Relaxed structures: Sr2Pt4CuAl3

In Sr2Pt4CuAl3, one Al atom in 12 (4-fold site) was replaced by Zn, Ga or In. All runs used one cell of 40 atoms, in which the atoms and the lattice relaxed.

Sr2Pt4CuAl3 (P-4m2), relaxed in HSE12:
{"group": "P-4m2", "cell": {"a": 4.337, "c": 10.299}, "sites": [["Al", "1d", 0, 0, 0.5], ["Al", "2g", 0, 0.5, 0.1218], ["Cu", "1c", 0.5, 0.5, 0.5], ["Pt", "1a", 0, 0, 0], ["Pt", "1b", 0.5, 0.5, 0], ["Pt", "2g", 0, 0.5, 0.3641], ["Sr", "2g", 0, 0.5, 0.7462]]}

Zn substituting for Al (4-fold site) in Sr2Pt4CuAl3 (P-4m2), 1 in 12, relaxed in r2SCAN:
{"group": "I-4m2", "cell": {"a": 8.692, "c": 20.468}, "sites": [["Al", "2b", 0, 0, 0.5], ["Al", "4f", 0, 0.5, 0.0001], ["Al", "8i", 0, 0.2504, 0.8108], ["Al", "8i", 0, 0.2504, 0.3114], ["Cu", "8g", 0.2493, 0.2493, 0], ["Pt", "2c", 0, 0.5, 0.25], ["Pt", "2d", 0, 0.5, 0.75], ["Pt", "4e", 0, 0, 0.25], ["Pt", "8h", 0.2495, 0.2505, 0.25], ["Pt", "8i", 0, 0.2503, 0.4335], ["Pt", "8i", 0, 0.2553, 0.9323], ["Sr", "8i", 0, 0.2474, 0.1219], ["Sr", "8i", 0, 0.2506, 0.6233], ["Zn", "2a", 0, 0, 0]]}

Zn substituting for Al (4-fold site) in Sr2Pt4CuAl3 (P-4m2), 1 in 12, relaxed in PBEsol:
{"group": "I-4m2", "cell": {"a": 8.568, "c": 20.639}, "sites": [["Al", "2b", 0, 0, 0.5], ["Al", "4f", 0, 0.5, 0.5], ["Al", "8i", 0, 0.2504, 0.8121], ["Al", "8i", 0, 0.2506, 0.3129], ["Cu", "8g", 0.2489, 0.2489, 0], ["Pt", "2c", 0, 0.5, 0.25], ["Pt", "2d", 0, 0.5, 0.75], ["Pt", "4e", 0, 0, 0.2502], ["Pt", "8h", 0.2495, 0.2505, 0.25], ["Pt", "8i", 0, 0.2503, 0.4333], ["Pt", "8i", 0, 0.2545, 0.9319], ["Sr", "8i", 0, 0.2475, 0.1214], ["Sr", "8i", 0, 0.2506, 0.6228], ["Zn", "2a", 0, 0, 0]]}

Zn substituting for Al (4-fold site) in Sr2Pt4CuAl3 (P-4m2), 1 in 12, relaxed in HSE06:
{"group": "I-4m2", "cell": {"a": 8.694, "c": 20.565}, "sites": [["Al", "2b", 0, 0, 0.5], ["Al", "4f", 0, 0.5, 0.0002], ["Al", "8i", 0, 0.2504, 0.3113], ["Al", "8i", 0, 0.2505, 0.8102], ["Cu", "8g", 0.2487, 0.2487, 0], ["Pt", "2c", 0, 0.5, 0.25], ["Pt", "2d", 0, 0.5, 0.75], ["Pt", "4e", 0, 0, 0.2502], ["Pt", "8h", 0.2493, 0.2507, 0.25], ["Pt", "8i", 0, 0.2504, 0.4327], ["Pt", "8i", 0, 0.2568, 0.9307], ["Sr", "8i", 0, 0.2475, 0.122], ["Sr", "8i", 0, 0.2506, 0.6232], ["Zn", "2a", 0, 0, 0]]}

Zn substituting for Al (4-fold site) in Sr2Pt4CuAl3 (P-4m2), 1 in 12, relaxed in HSE12:
{"group": "I-4m2", "cell": {"a": 8.685, "c": 20.564}, "sites": [["Al", "2b", 0, 0, 0.5], ["Al", "4f", 0, 0.5, 0.0003], ["Al", "8i", 0, 0.2504, 0.3113], ["Al", "8i", 0, 0.2504, 0.8101], ["Cu", "8g", 0.2486, 0.2486, 0], ["Pt", "2c", 0, 0.5, 0.25], ["Pt", "2d", 0, 0.5, 0.75], ["Pt", "4e", 0, 0, 0.2502], ["Pt", "8h", 0.2492, 0.2508, 0.25], ["Pt", "8i", 0, 0.2504, 0.4325], ["Pt", "8i", 0, 0.2569, 0.9305], ["Sr", "8i", 0, 0.2475, 0.122], ["Sr", "8i", 0, 0.2506, 0.6231], ["Zn", "2a", 0, 0, 0]]}

Ga substituting for Al (4-fold site) in Sr2Pt4CuAl3 (P-4m2), 1 in 12, relaxed in r2SCAN:
{"group": "I-4m2", "cell": {"a": 8.695, "c": 20.462}, "sites": [["Al", "2b", 0, 0, 0.5], ["Al", "4f", 0, 0.5, 0.5004], ["Al", "8i", 0, 0.2502, 0.8112], ["Al", "8i", 0, 0.2502, 0.3112], ["Cu", "8g", 0.2487, 0.2487, 0.5], ["Ga", "2a", 0, 0, 0], ["Pt", "2c", 0, 0.5, 0.25], ["Pt", "2d", 0, 0.5, 0.75], ["Pt", "4e", 0, 0, 0.2498], ["Pt", "8h", 0.25, 0.25, 0.75], ["Pt", "8i", 0, 0.2502, 0.4333], ["Pt", "8i", 0, 0.2521, 0.9332], ["Sr", "8i", 0, 0.2489, 0.1224], ["Sr", "8i", 0, 0.2503, 0.6234]]}

Ga substituting for Al (4-fold site) in Sr2Pt4CuAl3 (P-4m2), 1 in 12, relaxed in PBEsol:
{"group": "I-4m2", "cell": {"a": 8.597, "c": 20.542}, "sites": [["Al", "2b", 0, 0, 0.5], ["Al", "4f", 0, 0.5, 0.5003], ["Al", "8i", 0, 0.2502, 0.8122], ["Al", "8i", 0, 0.2502, 0.3121], ["Cu", "8g", 0.2489, 0.2489, 0.5], ["Ga", "2a", 0, 0, 0], ["Pt", "2c", 0, 0.5, 0.25], ["Pt", "2d", 0, 0.5, 0.75], ["Pt", "4e", 0, 0, 0.2498], ["Pt", "8h", 0.2499, 0.2501, 0.75], ["Pt", "8i", 0, 0.2502, 0.4331], ["Pt", "8i", 0, 0.2518, 0.9331], ["Sr", "8i", 0, 0.249, 0.1223], ["Sr", "8i", 0, 0.2503, 0.6232]]}

Ga substituting for Al (4-fold site) in Sr2Pt4CuAl3 (P-4m2), 1 in 12, relaxed in HSE06:
{"group": "I-4m2", "cell": {"a": 8.692, "c": 20.567}, "sites": [["Al", "2b", 0, 0, 0.5], ["Al", "4f", 0, 0.5, 0.5004], ["Al", "8i", 0, 0.2501, 0.8109], ["Al", "8i", 0, 0.2503, 0.311], ["Cu", "8g", 0.2492, 0.2492, 0.5], ["Ga", "2a", 0, 0, 0], ["Pt", "2c", 0, 0.5, 0.25], ["Pt", "2d", 0, 0.5, 0.75], ["Pt", "4e", 0, 0, 0.25], ["Pt", "8h", 0.2499, 0.2501, 0.25], ["Pt", "8i", 0, 0.2502, 0.4323], ["Pt", "8i", 0, 0.2525, 0.9319], ["Sr", "8i", 0, 0.2491, 0.1225], ["Sr", "8i", 0, 0.2503, 0.6233]]}

Ga substituting for Al (4-fold site) in Sr2Pt4CuAl3 (P-4m2), 1 in 12, relaxed in HSE12:
{"group": "I-4m2", "cell": {"a": 8.682, "c": 20.568}, "sites": [["Al", "2b", 0, 0, 0.5], ["Al", "4f", 0, 0.5, 0.5005], ["Al", "8i", 0, 0.2501, 0.8108], ["Al", "8i", 0, 0.2503, 0.311], ["Cu", "8g", 0.2493, 0.2493, 0.5], ["Ga", "2a", 0, 0, 0], ["Pt", "2c", 0, 0.5, 0.25], ["Pt", "2d", 0, 0.5, 0.75], ["Pt", "4e", 0, 0, 0.25], ["Pt", "8h", 0.2499, 0.2501, 0.25], ["Pt", "8i", 0, 0.2503, 0.4321], ["Pt", "8i", 0, 0.2524, 0.9316], ["Sr", "8i", 0, 0.2492, 0.1224], ["Sr", "8i", 0, 0.2503, 0.6232]]}

In substituting for Al (4-fold site) in Sr2Pt4CuAl3 (P-4m2), 1 in 12, relaxed in r2SCAN:
{"group": "I-4m2", "cell": {"a": 8.706, "c": 20.616}, "sites": [["Al", "2b", 0, 0, 0.5], ["Al", "4f", 0, 0.5, 0.0006], ["Al", "8i", 0, 0.2502, 0.3115], ["Al", "8i", 0, 0.2505, 0.8096], ["Cu", "8g", 0.25, 0.25, 0.5], ["In", "2a", 0, 0, 0], ["Pt", "2c", 0, 0.5, 0.25], ["Pt", "2d", 0, 0.5, 0.75], ["Pt", "4e", 0, 0, 0.2506], ["Pt", "8h", 0.249, 0.251, 0.25], ["Pt", "8i", 0, 0.2502, 0.4333], ["Pt", "8i", 0, 0.2626, 0.9298], ["Sr", "8i", 0, 0.2496, 0.6237], ["Sr", "8i", 0, 0.2504, 0.1243]]}

In substituting for Al (4-fold site) in Sr2Pt4CuAl3 (P-4m2), 1 in 12, relaxed in PBEsol:
{"group": "I-4m2", "cell": {"a": 8.602, "c": 20.707}, "sites": [["Al", "2b", 0, 0, 0.5], ["Al", "4f", 0, 0.5, 0.0008], ["Al", "8i", 0, 0.2504, 0.3125], ["Al", "8i", 0, 0.2504, 0.8105], ["Cu", "8g", 0.2497, 0.2497, 0], ["In", "2a", 0, 0, 0], ["Pt", "2c", 0, 0.5, 0.25], ["Pt", "2d", 0, 0.5, 0.75], ["Pt", "4e", 0, 0, 0.2506], ["Pt", "8h", 0.2489, 0.2511, 0.25], ["Pt", "8i", 0, 0.2501, 0.4331], ["Pt", "8i", 0, 0.2626, 0.9296], ["Sr", "8i", 0, 0.2495, 0.6235], ["Sr", "8i", 0, 0.25, 0.124]]}

In substituting for Al (4-fold site) in Sr2Pt4CuAl3 (P-4m2), 1 in 12, relaxed in HSE06:
{"group": "I-4m2", "cell": {"a": 8.696, "c": 20.74}, "sites": [["Al", "2b", 0, 0, 0.5], ["Al", "4f", 0, 0.5, 0.0005], ["Al", "8i", 0, 0.2503, 0.3114], ["Al", "8i", 0, 0.2505, 0.8093], ["Cu", "8g", 0.2492, 0.2492, 0], ["In", "2a", 0, 0, 0], ["Pt", "2c", 0, 0.5, 0.25], ["Pt", "2d", 0, 0.5, 0.75], ["Pt", "4e", 0, 0, 0.2507], ["Pt", "8h", 0.2489, 0.2511, 0.25], ["Pt", "8i", 0, 0.2502, 0.4323], ["Pt", "8i", 0, 0.263, 0.9285], ["Sr", "8i", 0, 0.2493, 0.6236], ["Sr", "8i", 0, 0.2503, 0.1243]]}

In substituting for Al (4-fold site) in Sr2Pt4CuAl3 (P-4m2), 1 in 12, relaxed in HSE12:
{"group": "I-4m2", "cell": {"a": 8.686, "c": 20.746}, "sites": [["Al", "2b", 0, 0, 0.5], ["Al", "4f", 0, 0.5, 0.0005], ["Al", "8i", 0, 0.2504, 0.3113], ["Al", "8i", 0, 0.2505, 0.8092], ["Cu", "8g", 0.2491, 0.2491, 0], ["In", "2a", 0, 0, 0], ["Pt", "2c", 0, 0.5, 0.25], ["Pt", "2d", 0, 0.5, 0.75], ["Pt", "4e", 0, 0, 0.2507], ["Pt", "8h", 0.2489, 0.2511, 0.25], ["Pt", "8i", 0, 0.2502, 0.4321], ["Pt", "8i", 0, 0.263, 0.9282], ["Sr", "8i", 0, 0.2493, 0.6235], ["Sr", "8i", 0, 0.2502, 0.1242]]}
